Relaxed structures: Ba2UMnO6

In Ba2UMnO6, a fraction x of the O atoms was replaced by S. Every composition used one cell of 10 atoms with 6 of these sites, and the atoms and the lattice relaxed.

Ba2UMnS2O4 (I4/mmm), spin-polarized, unstable to distortion according to a learned potential, relaxed in SOGGA (VASP):
{"group": "I4/mmm", "cell": {"a": 6.043, "c": 10.046}, "sites": [["Ba", "4d", 0, 0.5, 0.25], ["Mn", "2b", 0, 0, 0.5], ["O", "8h", 0.2351, 0.2351, 0], ["S", "4e", 0, 0, 0.265], ["U", "2a", 0, 0, 0]]}

Ba2UMnS2O4 (I4/mmm), spin-polarized, unstable to distortion according to a learned potential, relaxed in r2SCAN (VASP):
{"group": "I4/mmm", "cell": {"a": 6.13, "c": 10.249}, "sites": [["Ba", "4d", 0, 0.5, 0.25], ["Mn", "2b", 0, 0, 0.5], ["O", "8h", 0.2316, 0.2316, 0], ["S", "4e", 0, 0, 0.2648], ["U", "2a", 0, 0, 0]]}

Ba2UMnS4O2 (I4/mmm), spin-polarized, relaxed in SOGGA (VASP):
{"group": "I4/mmm", "cell": {"a": 7.141, "c": 8.221}, "sites": [["Ba", "4d", 0, 0.5, 0.25], ["Mn", "2b", 0, 0, 0.5], ["O", "4e", 0, 0, 0.2302], ["S", "8h", 0.2407, 0.2407, 0.5], ["U", "2a", 0, 0, 0]]}

Ba2UMnS4O2 (I4/mmm), spin-polarized, relaxed in r2SCAN (VASP):
{"group": "I4/mmm", "cell": {"a": 7.296, "c": 8.344}, "sites": [["Ba", "4d", 0, 0.5, 0.25], ["Mn", "2b", 0, 0, 0.5], ["O", "4e", 0, 0, 0.2254], ["S", "8h", 0.2427, 0.2427, 0.5], ["U", "2a", 0, 0, 0]]}

Ba2UMnS5O (I4mm), spin-polarized, unstable to distortion according to a learned potential, relaxed in SOGGA (VASP):
{"group": "I4mm", "cell": {"a": 7.049, "c": 8.854}, "sites": [["Ba", "4b", 0, 0.5, 0.243], ["Mn", "2a", 0, 0, 0.5268], ["O", "2a", 0, 0, 0.7599], ["S", "2a", 0, 0, 0.2548], ["S", "8c", 0.2429, 0.2429, 0.4979], ["U", "2a", 0, 0, 0.981]]}

Ba2UMnS5O (I4mm), spin-polarized, unstable to distortion according to a learned potential, relaxed in r2SCAN (VASP):
{"group": "I4mm", "cell": {"a": 7.213, "c": 9.002}, "sites": [["Ba", "4b", 0, 0.5, 0.2439], ["Mn", "2a", 0, 0, 0.5279], ["O", "2a", 0, 0, 0.7645], ["S", "2a", 0, 0, 0.2509], ["S", "8c", 0.2456, 0.2456, 0.4969], ["U", "2a", 0, 0, 0.9813]]}

Ba2UMnS6 (Fm-3m), spin-polarized, unstable to distortion according to a learned potential, relaxed in SOGGA (VASP):
{"group": "Fm-3m", "cell": {"a": 9.787}, "sites": [["Ba", "8c", 0.25, 0.25, 0.25], ["Mn", "4b", 0, 0, 0.5], ["S", "24e", 0, 0, 0.256], ["U", "4a", 0, 0, 0]]}

Ba2UMnS6 (Fm-3m), spin-polarized, unstable to distortion according to a learned potential, relaxed in r2SCAN (VASP):
{"group": "Fm-3m", "cell": {"a": 10.001}, "sites": [["Ba", "8c", 0.25, 0.25, 0.25], ["Mn", "4b", 0, 0, 0.5], ["S", "24e", 0, 0, 0.2528], ["U", "4a", 0, 0, 0]]}
